Sr2UNiO6 (Fm-3m)

Sr2UNiO6 was built from Ba2UPbO6 (Fm-3m) by replacing Pb by Ni, then replacing Ba by Sr.

Method
The geometry is from PBEsol (our DFT code, 420 eV cutoff) under symmetry constraints. Values from the hybrid HSE06 (our DFT code) follow a separate relaxation.

Computing times, on virtual CPUs of a shared AMD EPYC server
Method | k-points | One run
PBEsol (our DFT code) | 6×6×6 | 19 s on 1 CPU
r2SCAN (our DFT code) | 6×6×6 | 40 s on 1 CPU
TM (VASP) | 6×6×6 | not given
HISS (our DFT code) | 3×3×3 | 2.5 min on 1 CPU
HSE06 (our DFT code) | 3×3×3 | 1.9 min on 1 CPU
One run is the wall time to compute the 10-atom cell from scratch, at fixed geometry with those k-points, plus any analysis of its bands, orbitals and charges, which differs between methods. Semilocal runs correct the energies, forces and stresses of HISS (our DFT code) and HSE06 (our DFT code) for a coarse k-mesh, and a single run's time leaves them out.

A machine-learned potential finds that this structure, once disturbed, distorts and gains at least 35 meV per atom. In compounds of U, Np and Pu the orbital moment opposes the spin and is usually the larger, so a spin moment doesn't compare with a measured moment. Spin-orbit coupling is strong in a 5f shell, and a method leaves it out unless its name or settings say otherwise. Spin-orbit coupling splits 5f bands by about 1 eV, so the gaps, masses and densities of states of a method without it are rough. PBEsol: Without a Hubbard U, the 5f levels lie too near the Fermi level, and PBEsol's volumes for magnetic 5f compounds are typically 4 to 5% below the measured ones. HSE06: A partly filled 5f shell can settle in one of several states, which need not be the lowest, nor the same in every cell. The HSE06 k-mesh is coarse, which can put its gap about 0.05 eV off. Bulk Sr2UNiO6 was computed with parallel spins. At its relaxed geometry under PBEsol, the lower of two antiparallel starts ends within 15 meV per magnetic atom, so the true order is left open.

Structure
The crystal is cubic (Fm-3m). Its primitive cell in extended XYZ format, in Å:
10
Lattice="0 4.0531 4.0531 4.0531 0 4.0531 4.0531 4.0531 0" pbc="T T T"
O 4.053 4.053 6.044
O 4.053 2.062 4.053
O 2.062 4.053 4.053
O 4.053 4.053 2.062
O 4.053 6.044 4.053
O 6.044 4.053 4.053
Sr 6.08 6.08 6.08
Sr 2.027 2.027 2.027
Ni 4.053 4.053 4.053
U 0 0 0

Properties
Property | Method and value
Band gap (eV) | PBEsol gives 0.67, HSE06 gives 3.19
Formation energy (eV/atom) | PBEsol gives −2.637, HSE06 gives −2.864
Spin moment per atom (μB) | PBEsol gives 0.20, HSE06 gives 0.20
Volume per atom (Å³) | PBEsol gives 13.32, HSE06 gives 13.66

In PBEsol the valence edge is mainly Ni d, O p and U f; the conduction edge is mainly U f. The hybrid HISS in our DFT code disagrees on the band gap, giving 4.17 eV.

Stability
At 0 K, PBEsol finds it unstable, with imaginary vibration at the zone centre (down to 157i cm⁻¹).